Relaxed structures: SrAu4CuGa2

Films of SrAu4CuGa2 with (10-10) faces were cut to different thicknesses. Each has the bulk's composition, and bare surfaces. Indices refer to the conventional cell of the ordered crystal (R-3m). The in-plane lattice was held at the bulk's, and all atoms relaxed.

SrAu4CuGa2 (R-3m), relaxed in PBEsol:
{"group": "R-3m", "cell": {"a": 4.375, "c": 27.613}, "sites": [["Au", "6c", 0, 0, 0.1379], ["Au", "6c", 0, 0, 0.4059], ["Cu", "3b", 0, 0, 0.5], ["Ga", "6c", 0, 0, 0.2407], ["Sr", "3a", 0, 0, 0]]}

The (10-10) surface of SrAu4CuGa2 (R-3m), 3.8 Å film, relaxed in r2SCAN:
24
Lattice="4.3996 0 0 0 28.0341 0 0 0 15.5256" pbc="T T F"
Au 2.2 25.556 5.384
Ga 2.2 3.264 6.114
Cu 2.2 23.247 6.374
Ga 2.2 15.144 6.716
Au 2.2 20.633 6.71
Au 2.2 5.913 6.853
Ga 0 24.992 6.852
Au 2.2 12.385 7.136
Au 0 2.155 7.2
Sr 2.2 27.975 7.344
Au 0 22.334 7.419
Cu 0 4.672 7.763
Sr 0 18.689 7.763
Au 0 15.045 8.107
Sr 2.2 9.403 8.182
Au 0 7.189 8.325
Au 2.2 24.993 8.389
Au 2.2 3.431 8.673
Ga 0 12.387 8.674
Au 2.2 16.746 8.816
Ga 2.2 22.234 8.809
Cu 2.2 14.131 9.151
Ga 2.2 6.081 9.411
Au 2.2 11.822 10.142

The (10-10) surface of SrAu4CuGa2 (R-3m), 3.8 Å film, relaxed in PBEsol:
24
Lattice="4.3747 0 0 0 27.6129 0 0 0 15.5256" pbc="T T F"
Au 2.187 25.204 5.414
Ga 2.187 3.239 6.081
Cu 2.187 22.876 6.34
Ga 2.187 14.87 6.707
Au 2.187 20.31 6.743
Ga 0 24.609 6.828
Au 2.187 5.85 6.887
Au 0 2.127 7.184
Au 2.187 12.213 7.164
Au 0 21.96 7.404
Sr 2.187 27.571 7.37
Cu 0 4.602 7.763
Sr 0 18.409 7.763
Au 0 14.857 8.122
Sr 2.187 9.246 8.156
Au 0 7.077 8.342
Au 2.187 24.604 8.361
Au 2.187 3.354 8.638
Ga 0 12.208 8.698
Au 2.187 16.507 8.783
Ga 2.187 21.947 8.819
Cu 2.187 13.942 9.186
Ga 2.187 5.965 9.444
Au 2.187 11.613 10.112

The (10-10) surface of SrAu4CuGa2 (R-3m), 5.1 Å film, relaxed in r2SCAN:
32
Lattice="4.3996 0 0 0 28.0341 0 0 0 16.7884" pbc="T T F"
Au 2.2 13.394 6.749
Sr 2.2 9.127 6.782
Au 0 15.141 6.813
Ga 2.2 16.432 6.804
Sr 0 19.095 6.899
Au 2.2 27.579 6.929
Au 2.2 5.345 7.207
Au 0 23.49 7.179
Ga 0 26.233 7.186
Ga 2.2 2.68 7.291
Ga 0 12.085 7.292
Au 2.2 21.534 7.257
Au 0 1.255 7.461
Cu 0 3.903 7.737
Cu 2.2 25.012 7.703
Au 0 7.218 7.859
Au 2.2 11.472 8.93
Cu 2.2 14.786 9.052
Cu 0 21.712 9.085
Au 2.2 17.434 9.327
Ga 2.2 6.604 9.496
Ga 0 16.009 9.498
Au 0 25.189 9.532
Au 0 13.344 9.581
Ga 2.2 20.49 9.602
Au 2.2 23.234 9.61
Au 0 19.145 9.859
Sr 2.2 27.628 9.889
Ga 0 2.257 9.984
Au 2.2 3.548 9.975
Au 0 5.295 10.039
Sr 0 9.562 10.007

The (10-10) surface of SrAu4CuGa2 (R-3m), 5.1 Å film, relaxed in PBEsol:
32
Lattice="4.3747 0 0 0 27.6129 0 0 0 16.7884" pbc="T T F"
Au 2.187 13.215 6.682
Sr 2.187 8.893 6.819
Au 0 14.9 6.819
Ga 2.187 16.19 6.825
Sr 0 18.864 6.944
Au 2.187 27.184 6.917
Au 0 23.115 7.142
Au 2.187 5.302 7.226
Ga 0 11.911 7.232
Ga 0 25.84 7.17
Ga 2.187 2.655 7.327
Au 2.187 21.282 7.3
Au 0 1.241 7.464
Cu 0 3.902 7.718
Cu 2.187 24.622 7.691
Au 0 7.038 7.935
Au 2.187 11.371 8.854
Cu 2.187 14.507 9.071
Cu 0 21.399 9.098
Au 2.187 17.167 9.325
Ga 0 15.754 9.461
Au 0 24.739 9.489
Ga 2.187 6.498 9.556
Au 0 13.107 9.563
Ga 2.187 20.181 9.618
Au 2.187 22.906 9.646
Sr 2.187 27.158 9.844
Au 0 18.838 9.871
Ga 0 2.219 9.963
Au 2.187 3.509 9.97
Sr 0 9.515 9.97
Au 0 5.193 10.106

The (10-10) surface of SrAu4CuGa2 (R-3m), 6.3 Å film, relaxed in r2SCAN:
40
Lattice="4.3996 0 0 0 28.0341 0 0 0 18.0512" pbc="T T F"
Au 2.2 20.829 6.112
Cu 2.2 23.466 6.226
Ga 2.2 15.401 6.422
Au 2.2 26.116 6.378
Cu 0 4.557 6.618
Ga 2.2 3.177 6.857
Au 2.2 5.858 6.871
Au 2.2 12.639 6.897
Sr 2.2 9.175 7.146
Sr 0 18.756 7.132
Au 0 22.723 7.367
Ga 0 25.434 7.361
Au 0 14.648 7.62
Au 0 2.42 8.092
Ga 0 11.861 8.074
Au 0 7.049 8.157
Au 2.2 16.901 8.517
Ga 2.2 21.426 8.546
Au 2.2 24.113 8.701
Sr 2.2 0 9.026
Cu 2.2 14.017 9.026
Au 2.2 3.921 9.35
Ga 2.2 6.608 9.505
Au 2.2 11.133 9.534
Au 0 20.986 9.895
Ga 0 16.173 9.977
Au 0 25.614 9.959
Au 0 13.386 10.431
Ga 0 2.6 10.69
Au 0 5.311 10.684
Sr 0 9.279 10.919
Sr 2.2 18.859 10.905
Au 2.2 15.395 11.155
Au 2.2 22.176 11.18
Ga 2.2 24.857 11.194
Cu 0 23.477 11.433
Ga 2.2 12.633 11.629
Au 2.2 1.918 11.673
Cu 2.2 4.568 11.825
Au 2.2 7.205 11.939

The (10-10) surface of SrAu4CuGa2 (R-3m), 6.3 Å film, relaxed in PBEsol:
40
Lattice="4.3747 0 0 0 27.6129 0 0 0 18.0512" pbc="T T F"
Au 2.187 20.52 6.143
Cu 2.187 23.136 6.252
Ga 2.187 15.185 6.413
Au 2.187 25.747 6.42
Cu 0 4.492 6.664
Ga 2.187 3.077 6.86
Au 2.187 5.768 6.889
Au 2.187 12.479 6.877
Sr 2.187 9.065 7.125
Sr 0 18.451 7.179
Au 0 22.234 7.342
Ga 0 24.894 7.316
Au 0 14.45 7.631
Au 0 2.392 8.141
Au 0 6.957 8.117
Ga 0 11.693 8.06
Au 2.187 16.614 8.546
Ga 2.187 21.026 8.581
Au 2.187 23.696 8.724
Sr 2.187 0 9.026
Cu 2.187 13.806 9.026
Au 2.187 3.917 9.328
Ga 2.187 6.586 9.47
Au 2.187 10.999 9.505
Au 0 20.656 9.934
Au 0 25.221 9.91
Ga 0 15.919 9.991
Au 0 13.163 10.421
Ga 0 2.719 10.735
Au 0 5.379 10.709
Sr 0 9.161 10.872
Sr 2.187 18.548 10.926
Au 2.187 15.134 11.174
Au 2.187 21.845 11.162
Ga 2.187 24.536 11.191
Cu 0 23.121 11.388
Au 2.187 1.866 11.631
Ga 2.187 12.427 11.638
Cu 2.187 4.477 11.799
Au 2.187 7.092 11.908
